Relaxed structures: SiO2

A uniaxial stress strained SiO2 along [0001]. Positive strain is tensile. The atoms and the rest of the lattice relaxed, so that the only stress is the imposed one.

SiO2 (P6222), -0.5% uniaxial strain along [0001], relaxed in PBE (VASP):
{"group": "P6_222", "cell": {"a": 5.117, "c": 5.56}, "sites": [["O", "6j", 0.2082, 0.4165, 0.5], ["Si", "3c", 0, 0.5, "2/3"]]}

SiO2 (P6222), +0.5% uniaxial strain along [0001], relaxed in PBE (VASP):
{"group": "P6_222", "cell": {"a": 5.097, "c": 5.616}, "sites": [["O", "6j", 0.2083, 0.4165, 0.5], ["Si", "3c", 0, 0.5, "2/3"]]}

SiO2 (P6222), +1% uniaxial strain along [0001], relaxed in PBE (VASP):
{"group": "P6_222", "cell": {"a": 5.086, "c": 5.644}, "sites": [["O", "6j", 0.2082, 0.4165, 0.5], ["Si", "3c", 0, 0.5, "2/3"]]}

SiO2 (P6222), +1% uniaxial strain along [0001], other dimensions held, relaxed in PBE (VASP):
{"group": "P6_222", "cell": {"a": 5.107, "c": 5.644}, "sites": [["O", "6j", 0.209, 0.4179, 0.5], ["Si", "3c", 0, 0.5, "2/3"]]}
